Computed properties of CaGeCS (Pmm2)

This crystal was built from ZnGeCS (Pmm2; itself made from ZnSnP2 by substitution) by replacing Zn by Ca.

GPAW relaxed the cell in PBEsol, with GPAW's PBE PAW data sets, plane waves to 550 eV, Gaussian smearing of 0.02 eV. That geometry also served for the hybrid HSE06+D3(BJ) (VASP). A copy was also relaxed with the machine-learned potential PET-MAD-S 1.6.

Computing times, on virtual CPUs of a shared server
Method | k-points | One run
PBEsol (GPAW) | 9×8×6 | 50 s on 2 CPUs
HSE06+D3(BJ) (VASP) | 5×5×3 | not given
PET-MAD-S 1.6 | n/a | under 1 s on 1 CPU
One run is the wall time to compute the 4-atom cell from scratch, at fixed geometry with those k-points, plus any analysis of its bands, orbitals and charges, which differs between methods.

A machine-learned potential finds that this structure, once disturbed, distorts and gains at least 33 meV per atom. The HSE06+D3(BJ) k-mesh misses a band edge, which was reached by a step of 0.13 eV along the PBEsol bands. The formation energy's elemental references include diamond-cubic C and the S8 molecule.

Band gap (eV): PBEsol gives 0.17, HSE06+D3(BJ) gives 1.04
Formation energy (eV/atom): PBEsol gives −0.092, PET-MAD-S 1.6 gives −0.193
Volume per atom (Å³): PBEsol gives 19.46, PET-MAD-S 1.6 gives 19.73
Highest TO phonon at Γ (cm⁻¹): PBEsol gives 667, PET-MAD-S 1.6 gives 627

At 0 K, PBEsol finds it unstable against strain, though PBEsol in the program VASP finds no imaginary vibration at the zone centre.

data_CaGeCS
_symmetry_space_group_name_H-M 'Pmm2'
_symmetry_Int_Tables_number 25
_cell_length_a 3.386
_cell_length_b 3.77
_cell_length_c 6.098
_cell_angle_alpha 90
_cell_angle_beta 90
_cell_angle_gamma 90
loop_
_atom_site_label
_atom_site_fract_x
_atom_site_fract_y
_atom_site_fract_z
C1 0 0.5 0.2972
S1 0.5 0 0.7066
Ca1 0 0 0.0475
Ge1 0.5 0.5 0.4488